Relaxed structures: Sc2PbSnO6

In Sc2PbSnO6, every Pb atom was replaced by Ca or Ba. Each began in the structure of Sc2PbSnO6, and the atoms and the lattice relaxed within its symmetry.

Sc2PbSnO6 (R3), relaxed in LDA (SIESTA):
{"group": "R3", "cell": {"a": 5.507, "c": 14.488}, "sites": [["O", "9b", 0.0052, 0.3503, 0.0431], ["O", "9b", 0.0232, 0.5787, 0.5495], ["Pb", "3a", 0, 0, 0.5172], ["Sc", "3a", 0, 0, 0.2867], ["Sc", "3a", 0, 0, 0.7779], ["Sn", "3a", 0, 0, 0.9865]]}

Sc2CaSnO6 (R3), relaxed in LDA (SIESTA):
{"group": "R3", "cell": {"a": 5.412, "c": 14.283}, "sites": [["Ca", "3a", 0, 0, 0.4968], ["O", "9b", 0.025, 0.3529, 0.286], ["O", "9b", 0.0744, 0.7123, 0.7825], ["Sc", "3a", 0, 0, 0.2214], ["Sc", "3a", 0, 0, 0.7182], ["Sn", "3a", 0, 0, 0.012]]}

Sc2BaSnO6 (R3), relaxed in r2SCAN (our DFT code):
{"group": "R3", "cell": {"a": 5.587, "c": 14.865}, "sites": [["Ba", "3a", 0, 0, 0.525], ["O", "9b", 0.0122, 0.3403, 0.3734], ["O", "9b", 0.0224, 0.559, 0.5507], ["Sc", "3a", 0, 0, 0.2875], ["Sc", "3a", 0, 0, 0.7779], ["Sn", "3a", 0, 0, 0.9834]]}

Sc2BaSnO6 (R3), relaxed in PBEsol (our DFT code):
{"group": "R3", "cell": {"a": 5.567, "c": 14.775}, "sites": [["Ba", "3a", 0, 0, 0.4745], ["O", "9b", 0.0052, 0.3473, 0.9596], ["O", "9b", 0.1292, 0.7746, 0.7835], ["Sc", "3a", 0, 0, 0.2219], ["Sc", "3a", 0, 0, 0.7124], ["Sn", "3a", 0, 0, 0.0161]]}

Sc2BaSnO6 (R3), relaxed in LDA (SIESTA):
{"group": "R3", "cell": {"a": 5.543, "c": 14.627}, "sites": [["Ba", "3a", 0, 0, 0.473], ["O", "9b", 0.0033, 0.3514, 0.9596], ["O", "9b", 0.1326, 0.779, 0.7846], ["Sc", "3a", 0, 0, 0.2212], ["Sc", "3a", 0, 0, 0.7126], ["Sn", "3a", 0, 0, 0.0144]]}

Sc2BaSnO6 (R3), held on the lattice of Sc2PbSnO6, relaxed in r2SCAN (our DFT code):
{"group": "R3", "cell": {"a": 5.541, "c": 14.73}, "sites": [["Ba", "3a", 0, 0, 0.4747], ["O", "9b", 0.0052, 0.3453, 0.9597], ["O", "9b", 0.1307, 0.7757, 0.7834], ["Sc", "3a", 0, 0, 0.2219], ["Sc", "3a", 0, 0, 0.7119], ["Sn", "3a", 0, 0, 0.0163]]}

Sc2BaSnO6 (R3), held on the lattice of Sc2PbSnO6, relaxed in PBEsol (our DFT code):
{"group": "R3", "cell": {"a": 5.527, "c": 14.656}, "sites": [["Ba", "3a", 0, 0, 0.5258], ["O", "9b", 0.0137, 0.3369, 0.374], ["O", "9b", 0.0207, 0.5575, 0.5492], ["Sc", "3a", 0, 0, 0.2881], ["Sc", "3a", 0, 0, 0.7782], ["Sn", "3a", 0, 0, 0.9843]]}

Sc2BaSnO6 (R3), held on the lattice of Sc2PbSnO6, relaxed in LDA (SIESTA):
{"group": "R3", "cell": {"a": 5.507, "c": 14.488}, "sites": [["Ba", "3a", 0, 0, 0.5273], ["O", "9b", 0.0177, 0.3352, 0.374], ["O", "9b", 0.0197, 0.5534, 0.5481], ["Sc", "3a", 0, 0, 0.2877], ["Sc", "3a", 0, 0, 0.7788], ["Sn", "3a", 0, 0, 0.9861]]}
